Relaxed structures: Ca3Ga2Ge2

Films of Ca3Ga2Ge2 with (010) faces were cut to different thicknesses. Each has the bulk's composition, and bare surfaces. Indices refer to the conventional cell of the ordered crystal (Immm). The in-plane lattice was held at the bulk's, and all atoms relaxed.

The (010) surface of Ca3Ga2Ge2 (Immm), 4.4 Å film, relaxed in r2SCAN:
14
Lattice="4.0774 0 0 0 18.2335 0 0 0 15.2228" pbc="T T F"
Ca 2.039 9.117 6.121
Ca 0 5.337 6.247
Ca 0 12.897 6.247
Ga 2.039 1.216 7.053
Ga 2.039 17.018 7.053
Ge 0 2.548 7.344
Ge 0 15.686 7.344
Ge 2.039 6.569 7.878
Ge 2.039 11.665 7.878
Ga 0 7.901 8.17
Ga 0 10.332 8.17
Ca 2.039 3.78 8.976
Ca 2.039 14.453 8.976
Ca 0 0 9.102

The (010) surface of Ca3Ga2Ge2 (Immm), 4.4 Å film, relaxed in PBEsol:
14
Lattice="4.0541 0 0 0 18.1796 0 0 0 15.2228" pbc="T T F"
Ca 2.027 9.09 6.238
Ca 0 5.358 6.272
Ca 0 12.821 6.272
Ga 2.027 1.219 6.987
Ga 2.027 16.96 6.987
Ge 0 2.561 7.285
Ge 0 15.618 7.285
Ge 2.027 6.529 7.938
Ge 2.027 11.651 7.938
Ga 0 7.871 8.235
Ga 0 10.309 8.235
Ca 0 0 8.985
Ca 2.027 3.732 8.951
Ca 2.027 14.448 8.951

The (010) surface of Ca3Ga2Ge2 (Immm), 6.7 Å film, relaxed in r2SCAN:
21
Lattice="4.0774 0 0 0 18.2335 0 0 0 17.4456" pbc="T T F"
Ga 2.039 1.229 6.197
Ga 2.039 17.004 6.197
Ca 0 5.551 6.515
Ca 0 12.682 6.515
Ge 0 2.493 6.635
Ge 0 15.741 6.635
Ca 2.039 9.117 6.743
Ca 0 0 8.723
Ca 2.039 3.263 8.723
Ge 2.039 6.375 8.723
Ga 0 7.84 8.723
Ga 0 10.393 8.723
Ge 2.039 11.859 8.723
Ca 2.039 14.971 8.723
Ca 2.039 9.117 10.702
Ge 0 2.493 10.81
Ge 0 15.741 10.81
Ca 0 5.551 10.931
Ca 0 12.682 10.931
Ga 2.039 1.229 11.249
Ga 2.039 17.004 11.249

The (010) surface of Ca3Ga2Ge2 (Immm), 6.7 Å film, relaxed in PBEsol:
21
Lattice="4.0541 0 0 0 18.1796 0 0 0 17.4456" pbc="T T F"
Ga 2.027 1.226 6.226
Ga 2.027 16.954 6.226
Ca 0 5.543 6.543
Ca 0 12.636 6.543
Ge 0 2.499 6.672
Ge 0 15.68 6.672
Ca 2.027 9.09 6.774
Ca 0 0 8.723
Ca 2.027 3.268 8.723
Ge 2.027 6.34 8.723
Ga 0 7.816 8.723
Ga 0 10.363 8.723
Ge 2.027 11.839 8.723
Ca 2.027 14.911 8.723
Ca 2.027 9.09 10.672
Ge 0 2.499 10.774
Ge 0 15.68 10.774
Ca 0 5.543 10.903
Ca 0 12.636 10.903
Ga 2.027 1.226 11.219
Ga 2.027 16.954 11.219

The (010) surface of Ca3Ga2Ge2 (Immm), 8.9 Å film, relaxed in r2SCAN:
28
Lattice="4.0774 0 0 0 18.2335 0 0 0 19.6684" pbc="T T F"
Ca 0 5.539 6.43
Ca 0 12.695 6.43
Ga 2.039 1.242 6.461
Ga 2.039 16.991 6.461
Ca 2.039 9.117 6.559
Ge 0 2.555 6.748
Ge 0 15.678 6.748
Ge 2.039 6.455 8.475
Ge 2.039 11.778 8.475
Ga 0 7.902 8.589
Ga 0 10.332 8.589
Ca 0 0 8.776
Ca 2.039 3.334 8.806
Ca 2.039 14.899 8.806
Ca 0 5.783 10.863
Ca 2.039 9.117 10.892
Ca 0 12.451 10.863
Ga 2.039 1.215 11.079
Ga 2.039 17.018 11.079
Ge 0 2.661 11.193
Ge 0 15.572 11.193
Ge 2.039 6.561 12.92
Ge 2.039 11.672 12.92
Ca 0 0 13.109
Ca 2.039 3.578 13.238
Ga 0 7.874 13.207
Ga 0 10.359 13.207
Ca 2.039 14.656 13.238

The (010) surface of Ca3Ga2Ge2 (Immm), 8.9 Å film, relaxed in PBEsol:
28
Lattice="4.0541 0 0 0 18.1796 0 0 0 19.6684" pbc="T T F"
Ga 2.027 1.241 6.525
Ca 0 5.536 6.483
Ca 0 12.644 6.483
Ga 2.027 16.939 6.525
Ca 2.027 9.09 6.636
Ge 0 2.566 6.783
Ge 0 15.613 6.783
Ge 2.027 6.418 8.513
Ge 2.027 11.762 8.513
Ga 0 7.873 8.614
Ga 0 10.307 8.614
Ca 0 0 8.787
Ca 2.027 3.342 8.824
Ca 2.027 14.838 8.824
Ca 0 5.748 10.844
Ca 0 12.432 10.844
Ca 2.027 9.09 10.881
Ga 2.027 1.217 11.055
Ga 2.027 16.963 11.055
Ge 0 2.672 11.156
Ge 0 15.507 11.156
Ge 2.027 6.523 12.886
Ge 2.027 11.656 12.886
Ca 0 0 13.032
Ga 0 7.849 13.143
Ga 0 10.331 13.143
Ca 2.027 3.554 13.185
Ca 2.027 14.626 13.185

The (010) surface of Ca3Ga2Ge2 (Immm), 11.1 Å film, relaxed in r2SCAN:
35
Lattice="4.0774 0 0 0 18.2335 0 0 0 21.8912" pbc="T T F"
Ga 2.039 1.246 6.238
Ga 2.039 16.988 6.238
Ca 0 5.585 6.47
Ca 0 12.649 6.47
Ge 0 2.545 6.576
Ge 0 15.688 6.576
Ca 2.039 9.117 6.702
Ca 0 0 8.625
Ge 2.039 6.425 8.595
Ge 2.039 11.808 8.595
Ca 2.039 3.296 8.668
Ga 0 7.887 8.715
Ga 0 10.346 8.715
Ca 2.039 14.938 8.668
Ga 2.039 1.188 10.946
Ge 0 2.609 10.946
Ca 0 5.721 10.946
Ca 2.039 9.117 10.946
Ca 0 12.513 10.946
Ge 0 15.625 10.946
Ga 2.039 17.045 10.946
Ca 2.039 3.296 13.224
Ga 0 7.887 13.177
Ga 0 10.346 13.177
Ca 2.039 14.938 13.224
Ca 0 0 13.266
Ge 2.039 6.425 13.296
Ge 2.039 11.808 13.296
Ca 2.039 9.117 15.19
Ge 0 2.545 15.315
Ge 0 15.688 15.315
Ca 0 5.585 15.421
Ca 0 12.649 15.421
Ga 2.039 1.246 15.654
Ga 2.039 16.988 15.654

The (010) surface of Ca3Ga2Ge2 (Immm), 11.1 Å film, relaxed in PBEsol:
35
Lattice="4.0541 0 0 0 18.1796 0 0 0 21.8912" pbc="T T F"
Ga 2.027 1.242 6.308
Ga 2.027 16.937 6.308
Ca 0 5.574 6.539
Ca 0 12.606 6.539
Ge 0 2.553 6.637
Ge 0 15.627 6.637
Ca 2.027 9.09 6.772
Ge 2.027 6.393 8.633
Ge 2.027 11.786 8.633
Ca 0 0 8.667
Ca 2.027 3.298 8.708
Ca 2.027 14.882 8.708
Ga 0 7.862 8.75
Ga 0 10.318 8.75
Ga 2.027 1.189 10.946
Ge 0 2.618 10.946
Ca 0 5.69 10.946
Ca 2.027 9.09 10.946
Ca 0 12.489 10.946
Ge 0 15.561 10.946
Ga 2.027 16.991 10.946
Ga 0 7.862 13.141
Ga 0 10.318 13.141
Ca 0 0 13.224
Ca 2.027 3.298 13.184
Ca 2.027 14.882 13.184
Ge 2.027 6.393 13.258
Ge 2.027 11.786 13.258
Ca 2.027 9.09 15.12
Ge 0 2.553 15.255
Ge 0 15.627 15.255
Ca 0 5.574 15.352
Ca 0 12.606 15.352
Ga 2.027 1.242 15.583
Ga 2.027 16.937 15.583
